Relaxed structures: CoPtNi2Si4

In CoPtNi2Si4, every Pt atom was replaced by Ge, Zr, Ru or Ir. Each began in the structure of CoPtNi2Si4, and the atoms and the lattice relaxed within its symmetry.

CoZrNi2Si4 (Pmm2), held on the lattice of CoPtNi2Si4, relaxed in PBEsol (VASP):
{"group": "Pmm2", "cell": {"a": 3.157, "b": 3.191, "c": 9.554}, "sites": [["Co", "1d", 0.5, 0.5, 0.6744], ["Ni", "1a", 0, 0, 0.3532], ["Ni", "1a", 0, 0, 0.8112], ["Si", "1a", 0, 0, 0.0371], ["Si", "1a", 0, 0, 0.5869], ["Si", "1d", 0.5, 0.5, 0.4498], ["Si", "1d", 0.5, 0.5, 0.9038], ["Zr", "1d", 0.5, 0.5, 0.1837]]}
